Relaxed structures: NaTiO2

In NaTiO2, one Ti atom in 7 was replaced by Co or Zr. All runs used one cell of 28 atoms, in which the atoms and the lattice relaxed.

NaTiO2 (R-3m), spin-polarized, relaxed in PBE (VASP):
{"group": "R-3m", "cell": {"a": 2.999, "c": 16.613}, "sites": [["Na", "3a", 0, 0, 0], ["O", "6c", 0, 0, 0.2361], ["Ti", "3b", 0, 0, 0.5]]}

Co substituting for Ti in NaTiO2 (R-3m), 1 in 7, spin-polarized, relaxed in PBE (VASP):
{"group": "R-3", "cell": {"a": 7.993, "c": 16.472}, "sites": [["Co", "3a", 0, 0, 0], ["Na", "3b", 0, 0, 0.5], ["Na", "18f", 0.0516, 0.8176, 0.165], ["O", "6c", 0, 0, 0.2699], ["O", "18f", 0.0464, 0.8089, 0.4007], ["O", "18f", 0.0515, 0.7972, 0.9283], ["Ti", "18f", 0.0525, 0.8038, 0.6666]]}

Zr substituting for Ti in NaTiO2 (R-3m), 1 in 7, spin-polarized, relaxed in PBE (VASP):
{"group": "R-3", "cell": {"a": 8.072, "c": 16.643}, "sites": [["Na", "3a", 0, 0, 0], ["Na", "18f", 0.047, 0.2428, 0.666], ["O", "6c", 0, 0, 0.2456], ["O", "18f", 0.0476, 0.243, 0.4323], ["O", "18f", 0.0499, 0.2403, 0.9015], ["Ti", "18f", 0.0451, 0.2178, 0.1678], ["Zr", "3b", 0, 0, 0.5]]}
